Relaxed structures: RbCaVI2Cl4

In RbCaVI2Cl4, the spins of the V atoms were started parallel, alternating in sign from one plane of V to the next, or absent. Indices refer to the conventional cell of the ordered crystal (C2). The atoms, the lattice and the sizes of the moments relaxed in each state.

RbCaVI2Cl4 (C2), spins ferromagnetic, relaxed in PBEsol (VASP):
{"group": "C2", "cell": {"a": 7.073, "b": 11.517, "c": 7.392, "beta": 97.67}, "sites": [["Ca", "2b", 0, 0.6581, 0.5], ["Cl", "4c", 0.1748, 0.4723, 0.67], ["Cl", "4c", 0.1869, 0.1862, 0.672], ["I", "4c", 0.2496, 0.8209, 0.7624], ["Rb", "2a", 0, 0.058, 0], ["V", "2b", 0, 0.3249, 0.5]]}

RbCaVI2Cl4 (C2), spins alternating (001) planes, relaxed in PBEsol (VASP):
{"group": "C2", "cell": {"a": 7.071, "b": 11.515, "c": 7.399, "beta": 97.69}, "sites": [["Ca", "2b", 0, 0.6581, 0.5], ["Cl", "4c", 0.1749, 0.4723, 0.6699], ["Cl", "4c", 0.187, 0.1862, 0.6719], ["I", "4c", 0.2496, 0.8209, 0.7622], ["Rb", "2a", 0, 0.0581, 0], ["V", "2b", 0, 0.3248, 0.5]]}

RbCaVI2Cl4 (C2), spins alternating (010) planes, relaxed in PBEsol (VASP):
{"group": "C2", "cell": {"a": 7.069, "b": 11.529, "c": 7.397, "beta": 97.66}, "sites": [["Ca", "2b", 0, 0.658, 0.5], ["Cl", "4c", 0.1745, 0.4723, 0.6701], ["Cl", "4c", 0.187, 0.1868, 0.6725], ["I", "4c", 0.249, 0.8206, 0.7624], ["Rb", "2a", 0, 0.0578, 0], ["V", "2b", 0, 0.3248, 0.5]]}

RbCaVI2Cl4 (started in C2), spins alternating (110) planes, relaxed in PBEsol (VASP):
18
Lattice="0.4711 -6.7339 -0.0118 -7.3899 0.0036 0.0039 1.4101 -0.5225 -11.9979" pbc="T T T"
Rb 1.409 -1.091 -11.652
I -0.109 -4.589 -11.581
Cl -3.368 -5.806 -10.221
V -2.284 -3.717 -10.054
Cl -1.193 -1.673 -9.762
I -4.461 -2.768 -8.573
Ca -2.285 -6.996 -8.053
Cl -1.189 -4.533 -8.124
Cl -3.854 -6.139 -6.007
Rb 0.94 -4.197 -5.659
I -1.049 -0.961 -5.576
Cl -4.309 -2.178 -4.216
V -2.753 -6.823 -4.061
Cl -1.662 -4.779 -3.769
I -4.931 -5.874 -2.58
Cl -2.13 -0.905 -2.119
Ca -3.225 -3.368 -2.048
Cl -4.795 -2.51 -0.002

RbCaVI2Cl4 (C2), no spin, relaxed in PBEsol (VASP):
{"group": "C2", "cell": {"a": 7.034, "b": 11.535, "c": 7.336, "beta": 97.59}, "sites": [["Ca", "2b", 0, 0.6562, 0.5], ["Cl", "4c", 0.1773, 0.4709, 0.6707], ["Cl", "4c", 0.1868, 0.1858, 0.6714], ["I", "4c", 0.2486, 0.3225, 0.2396], ["Rb", "2a", 0, 0.0593, 0], ["V", "2b", 0, 0.3261, 0.5]]}
